Monoclinic Ag6P2Te7S from first principles

Ag6P2Te7S was built from Ag3PS4 (Pmn21) by replacing 87.5% of the S by Te in an ordered pattern.

Method
r2SCAN: meta-GGA DFT (VASP), gave the structure
HSE06: hybrid DFT (VASP), relaxed for itself
PBEsol: plane-wave DFT (ABINIT), relaxed for itself
PET-OMat-S: machine-learned potential, relaxed for itself

Computing times, on virtual CPUs of a shared AMD EPYC server
Method | k-points | One run
r2SCAN (VASP) | 3×4×4 | not given
PBEsol (ABINIT) | 3×4×4 | 3.4 min on 16 CPUs
SCAN+rVV10 (VASP) | 3×4×4 | not given
HSE06 (VASP) | 2×2×2 | not given
M06-SX (VASP) | 2×2×2 | not given
PET-OMat-S | n/a | under 1 s on 1 CPU
One run is the wall time to compute the 16-atom cell from scratch, at fixed geometry with those k-points, plus any analysis of its bands, orbitals and charges, which differs between methods. Semilocal runs correct the energies, forces and stresses of HSE06 (VASP) for a coarse k-mesh, and a single run's time leaves them out.

Spin-orbit coupling is left out of the properties listed below, though the crystal holds Te. The formation energy's elemental references include orthorhombic P and the S8 molecule. The HSE06 k-mesh is coarse, which can put its gap about 0.1 eV off.

Structure
The crystal is monoclinic, Pm (No. 6), with a = 7.137 Å, b = 8.637 Å, c = 7.585 Å, β = 90.1°. Its sites are P 1a (0.530, 0, 0.816), 1b (0.047, 1/2, 0.180); Te 1a (0.405, 0, 0.122), 1b (0.897, 1/2, 0.884), 1a (0.877, 0, 0.813), 2c (0.423, 0.241, 0.662), 2c (0.916, 0.270, 0.337); S 1b (0.338, 1/2, 0.185); Ag 1a (0.014, 0, 0.155), 1b (0.502, 1/2, 0.881), 2c (0.529, 0.262, 0.299), 2c (0.042, 0.265, 0.684).

Properties
Method | Band gap (eV) | Formation energy (eV/atom) | Volume per atom (Å³) | Bulk modulus (GPa)
r2SCAN | 0.12 | −0.032 | 29.22 | n/a
HSE06 | 0.75 | −0.092 | 29.54 | n/a
PBEsol | 0.00 | 0.059 | 28.32 | n/a
PET-OMat-S | n/a | −0.022 | 29.94 | 37

The r2SCAN gap is so narrow that the bands may be crossed or inverted.

Stability
At 0 K, PET-OMat-S finds no imaginary vibration at the zone centre. Its r2SCAN energy of mixing from Ag3PS4 and Ag3PTe4 in the Pmn21 structure is +9 meV/atom.